Na2SICl3Br2 (Fmm2)

Na2SICl3Br2 was built from Cs2SCl4Br2 (I4/mmm) by replacing 25% of the Cl by I in an ordered pattern, then replacing Cs by Na.

Structure relaxed by r2SCAN in our DFT code. Also run on that structure: the hybrid HSE06 (Quantum ESPRESSO).

Computing times, on virtual CPUs of a shared Intel Xeon server
Method | k-points | One run
r2SCAN (our DFT code) | 5×5×5 | 1.9 min on 2 CPUs
r2SCAN+SOC (our DFT code) | 5×5×5 | 4.8 min on 2 CPUs
TASK (VASP) | 5×5×5 | not given
DD-r2SCANH (our DFT code) | 3×3×3 | 3.2 min on 2 CPUs
HSE06 (Quantum ESPRESSO) | 3×3×3 | not given
One run is the wall time to compute the 9-atom cell from scratch, at fixed geometry with those k-points, plus any analysis of its bands, orbitals and charges, which differs between methods. One run of DD-r2SCANH (our DFT code) leaves out the run for its permittivity.

An atom moved by 0.8 Å as the cell relaxed, so its bonds may not be those that it was built with. A machine-learned potential finds that this structure, once disturbed, distorts and gains at least 42 meV per atom. The HSE06 k-mesh misses a band edge, which was reached by a step of 0.21 eV along the r2SCAN bands. Spin-orbit coupling is left out of the properties listed below, though the crystal holds I. The formation energy's elemental references include the Br2 molecule, the I2 molecule and the S8 molecule.

data_Na2SICl3Br2
_symmetry_space_group_name_H-M 'Fmm2'
_symmetry_Int_Tables_number 42
_cell_length_a 9.69
_cell_length_b 10.066
_cell_length_c 11.146
_cell_angle_alpha 90
_cell_angle_beta 90
_cell_angle_gamma 90
loop_
_atom_site_label
_atom_site_fract_x
_atom_site_fract_y
_atom_site_fract_z
S1 0 0 0.98
I1 0 0 0.7401
Cl1 0 0 0.197
Cl2 0 0.2682 0.4774
Br1 0.2424 0 0.4795
Na1 0.25 0.25 0.3346

Property | r2SCAN | HSE06
Band gap (eV) | 1.39 | 2.05
Formation energy (eV/atom) | −0.853 | n/a
Volume per atom (Å³) | 30.20 | n/a
Harmonic-mean electron mass (m_e) | 0.416 | n/a

In r2SCAN the gap is indirect; the valence edge is mainly I p and Br p. Local-orbital LDA in the program CP2K disagrees on the volume per atom, giving 26.24 Å³. The hybrid DD-r2SCANH in our DFT code disagrees on the band gap, giving 2.78 eV.

At 0 K, r2SCAN finds it unstable, with imaginary vibration at the zone centre (down to 42i cm⁻¹).